Tetragonal MnFe3PtNi3 from first principles

The starting structure is that of PtNi3 (Pm-3m), with half of the Ni replaced by Fe and half of the Pt replaced by Mn in one ordered arrangement.

We optimised the atoms and lattice with plane-wave PBEsol in Quantum ESPRESSO, keeping the symmetry. We then ran TASK (VASP) on the result. For comparison we relaxed it with the machine-learned potential PET-OMat-S.

Computing times, on virtual CPUs of a shared AMD EPYC server
Method | k-points | One run
PBEsol (Quantum ESPRESSO) | 11×11×6 | 4.5 min on 16 CPUs
TASK (VASP) | 11×11×6 | not given
r2SCAN (VASP) | 11×11×6 | not given
PET-OMat-S | n/a | under 1 s on 1 CPU
PBEsol+DMFT (w2dynamics) | 14×14×6 | not given
One run is the wall time to compute the 8-atom cell from scratch, at fixed geometry with those k-points, plus any analysis of its bands, orbitals and charges, which differs between methods. DMFT's k-points and times are for primitive cells, which can have fewer atoms, and one run covers its bands and all the iterations of its loop.

The formation energy's elemental references include antiferromagnetic fcc Mn. TASK is a meta-GGA for band gaps, whose exchange depends strongly on the kinetic energy density, with LDA correlation. The density of states is a broadened average over interpolated bands, and can be 20% or more from the value at the Fermi level itself. Bulk MnFe3PtNi3 was computed with one antiparallel order, which can lower its symmetry. At its relaxed geometry under PBEsol, the parallel order ends about 95 meV per magnetic atom higher, and no other order was tried.

data_MnFe3PtNi3
_symmetry_space_group_name_H-M 'P-4m2'
_symmetry_Int_Tables_number 115
_cell_length_a 3.554
_cell_length_b 3.554
_cell_length_c 7.224
_cell_angle_alpha 90
_cell_angle_beta 90
_cell_angle_gamma 90
loop_
_atom_site_label
_atom_site_fract_x
_atom_site_fract_y
_atom_site_fract_z
Mn1 0 0 0
Fe1 0.5 0 0.238
Fe2 0.5 0.5 0.5
Ni1 0.5 0.5 0
Ni2 0 0.5 0.2395
Pt1 0 0 0.5

Property | PBEsol | PET-OMat-S | TASK
Formation energy (eV/atom) | −0.055 | −0.050 | n/a
Spin moment per atom (μB) | 0.02 | n/a | 0.04
Volume per atom (Å³) | 11.40 | 11.17 | n/a
Bulk modulus (GPa) | n/a | 228 | n/a
Density of states at E_F (states/eV per atom) | 0.93 | n/a | 0.65

It has no band gap in PBEsol, and the states at the Fermi level are mainly Fe d and Ni d. Dynamical mean-field theory (PBEsol+DMFT in w2dynamics; U = 6.6 eV and J = 0.82 eV on Fe d; U = 6 eV and J = 0.76 eV on Mn d; U = 8.5 eV and J = 0.93 eV on Ni d) describes the paramagnet at 600 K. Such results depend on U and J. The paramagnet is a bad metal, in which d electrons of Mn and Fe scatter too strongly to form quasiparticles, so it has no mass enhancement. It has unscreened d moments of up to 2.8 μB.

At 0 K, PET-OMat-S finds no imaginary vibration in a supercell of 32 atoms.